Relaxed structures: Sr3Ca2O5

In Sr3Ca2O5, one Sr atom in 9 (site 2 of 2) was replaced by Sc or Ba. All runs used one cell of 30 atoms, in which the atoms and the lattice relaxed.

Sc substituting for Sr (site 2 of 2) in Sr3Ca2O5 (C2/m), 1 in 9, relaxed in LDA (Quantum ESPRESSO):
{"group": "C2/m", "cell": {"a": 11.452, "b": 10.314, "c": 8.432, "beta": 119.4}, "sites": [["Ca", "4i", 0.0995, 0.5, 0.4022], ["Ca", "8j", 0.1005, 0.1648, 0.3986], ["O", "2c", 0, 0, 0.5], ["O", "4h", 0, 0.3324, 0.5], ["O", "4i", 0.0935, 0.5, 0.8857], ["O", "4i", 0.1797, 0, 0.2782], ["O", "8j", 0.0863, 0.1496, 0.9039], ["O", "8j", 0.1996, 0.3352, 0.3176], ["Sc", "2a", 0, 0, 0], ["Sr", "4g", 0, 0.3323, 0], ["Sr", "4i", 0.1984, 0, 0.7956], ["Sr", "8j", 0.201, 0.3322, 0.7955]]}

Ba substituting for Sr (site 2 of 2) in Sr3Ca2O5 (C2/m), 1 in 9, relaxed in LDA (Quantum ESPRESSO):
{"group": "C2/m", "cell": {"a": 11.597, "b": 10.525, "c": 8.637, "beta": 119.67}, "sites": [["Ba", "2a", 0, 0, 0], ["Ca", "4i", 0.1011, 0.5, 0.4011], ["Ca", "8j", 0.1028, 0.168, 0.4062], ["O", "2c", 0, 0, 0.5], ["O", "4h", 0, 0.3339, 0.5], ["O", "4i", 0.0967, 0.5, 0.8929], ["O", "4i", 0.2043, 0, 0.3277], ["O", "8j", 0.0968, 0.1722, 0.8828], ["O", "8j", 0.1977, 0.3321, 0.3125], ["Sr", "4g", 0, 0.3344, 0], ["Sr", "4i", 0.1988, 0, 0.7905], ["Sr", "8j", 0.1975, 0.3341, 0.7912]]}
